Relaxed structures: NbO

In NbO, every Nb atom was replaced by V or Ta. Each began in the structure of NbO, and the atoms and the lattice relaxed within its symmetry.

NbO (Pm-3m), relaxed in SCAN (VASP):
{"group": "Pm-3m", "cell": {"a": 4.242}, "sites": [["Nb", "3c", 0, 0.5, 0.5], ["O", "3d", 0, 0, 0.5]]}

VO (Pm-3m), relaxed in PBEsol (VASP):
{"group": "Pm-3m", "cell": {"a": 3.878}, "sites": [["O", "3d", 0, 0, 0.5], ["V", "3c", 0, 0.5, 0.5]]}

VO (Pm-3m), relaxed in LDA (Quantum ESPRESSO):
{"group": "Pm-3m", "cell": {"a": 3.843}, "sites": [["O", "3d", 0, 0, 0.5], ["V", "3c", 0, 0.5, 0.5]]}

TaO (Pm-3m), relaxed in PBEsol (VASP):
{"group": "Pm-3m", "cell": {"a": 4.194}, "sites": [["O", "3d", 0, 0, 0.5], ["Ta", "3c", 0, 0.5, 0.5]]}

TaO (Pm-3m), relaxed in LDA (Quantum ESPRESSO):
{"group": "Pm-3m", "cell": {"a": 4.163}, "sites": [["O", "3d", 0, 0, 0.5], ["Ta", "3c", 0, 0.5, 0.5]]}

TaO (Pm-3m), relaxed in SCAN (VASP):
{"group": "Pm-3m", "cell": {"a": 4.195}, "sites": [["O", "3d", 0, 0, 0.5], ["Ta", "3c", 0, 0.5, 0.5]]}

VO (Pm-3m), held on the lattice of NbO, spin-polarized, relaxed in PBEsol (VASP):
{"group": "Pm-3m", "cell": {"a": 4.189}, "sites": [["O", "3d", 0, 0, 0.5], ["V", "3c", 0, 0.5, 0.5]]}

VO (Pm-3m), held on the lattice of NbO, spin-polarized, relaxed in LDA (Quantum ESPRESSO):
{"group": "Pm-3m", "cell": {"a": 4.164}, "sites": [["O", "3d", 0, 0, 0.5], ["V", "3c", 0, 0.5, 0.5]]}
